Relaxed structures: InAs

One point defect at a time was put into InAs: In-on-As antisite; In vacancy; H interstitial. The perfect cell has 32 atoms. Its lattice was held, and the atoms relaxed.

A neutral In-on-As antisite in InAs (F-43m), 32-atom cell, relaxed in r2SCAN (VASP):
{"group": "I-43m", "cell": {"a": 12.216}, "sites": [["As", "6b", 0, 0, 0.5], ["As", "24g", 0, 0.2518, 0.7482], ["In", "2a", 0, 0, 0], ["In", "8c", 0.1299, 0.1299, 0.8701], ["In", "24g", 0.1238, 0.1238, 0.3742]]}

A neutral In-on-As antisite in InAs (F-43m), 32-atom cell, relaxed in PBEsol (VASP):
{"group": "I-43m", "cell": {"a": 12.181}, "sites": [["As", "6b", 0, 0, 0.5], ["As", "24g", 0, 0.2516, 0.7484], ["In", "2a", 0, 0, 0], ["In", "8c", 0.1296, 0.1296, 0.8704], ["In", "24g", 0.1238, 0.1238, 0.3743]]}

A neutral In vacancy in InAs (F-43m), 32-atom cell, spin-polarized, relaxed in r2SCAN (VASP):
{"group": "I-43m", "cell": {"a": 12.216}, "sites": [["As", "8c", 0.1092, 0.1092, 0.1092], ["As", "24g", 0.126, 0.126, 0.6266], ["In", "6b", 0, 0, 0.5], ["In", "24g", 0.0057, 0.2443, 0.2443]]}

A neutral H interstitial in InAs (F-43m), 32-atom cell, relaxed in r2SCAN (VASP):
33
Lattice="-6.1082 6.1082 -6.1082 -6.1082 -6.1082 -6.1082 -6.1082 -6.1082 6.1082" pbc="T T T"
As -12.206 -3.041 -9.173
In -10.666 -1.528 -7.68
As -15.223 -3.019 -6.155
As -12.2 -6.08 -6.122
As -9.148 -3.038 -6.136
As -12.149 -0.025 -6.083
As -9.134 3.07 -6.122
In -16.697 -4.618 -4.681
In -7.672 -1.426 -4.681
In -13.699 -7.612 -4.58
In -10.69 -4.536 -4.604
In -13.72 -1.533 -4.575
In -4.587 1.551 -4.575
In -7.59 4.58 -4.604
As -5.85 -2.795 -3.312
As -15.243 -6.095 -3.07
As -9.187 -6.133 -3.121
As -12.204 -3.043 -3.065
As -9.149 0.028 -3.07
H -6.74 -3.686 -2.422
In -10.695 -7.641 -1.551
In -13.73 -4.558 -1.551
In -10.691 -1.504 -1.572
In -7.612 1.54 -1.551
In -13.72 -10.666 -1.54
In -4.481 -1.426 -1.491
In -7.928 -4.874 -1.235
As -12.182 -6.061 -0.047
As -9.187 -2.987 0.024
As -12.201 0.014 -0.028
In -4.558 -4.536 1.528
As -9.115 -6.061 3.019
As -6.098 -3.043 3.041

A neutral H interstitial in InAs (F-43m), 32-atom cell, relaxed in PBEsol (VASP):
33
Lattice="-6.0906 6.0906 -6.0906 -6.0906 -6.0906 -6.0906 -6.0906 -6.0906 6.0906" pbc="T T T"
In -10.635 -1.526 -7.659
As -12.166 -6.063 -6.104
As -15.18 -3.011 -6.137
As -9.122 -3.03 -6.118
As -12.11 -0.027 -6.065
As -9.108 3.06 -6.104
In -16.65 -4.606 -4.667
In -7.65 -1.422 -4.669
In -13.658 -7.591 -4.565
In -10.661 -4.522 -4.591
In -13.681 -1.527 -4.564
In -4.572 1.545 -4.564
In -7.567 4.564 -4.591
As -5.824 -2.778 -3.312
As -15.198 -6.078 -3.06
As -9.162 -6.118 -3.117
As -12.171 -3.034 -3.057
As -9.123 0.028 -3.06
As -6.08 3.056 -3.056
H -6.73 -3.675 -2.406
In -10.661 -1.5 -1.569
In -13.68 -10.635 -1.535
In -10.662 -7.617 -1.545
In -13.691 -4.545 -1.546
In -4.467 -1.422 -1.486
In -7.59 1.536 -1.545
In -7.906 -4.863 -1.229
As -12.146 -6.043 -0.048
As -9.162 -2.975 0.026
As -12.166 0.012 -0.028
In -4.545 -4.522 1.525
As -9.088 -6.043 3.01
As -6.079 -3.034 3.035
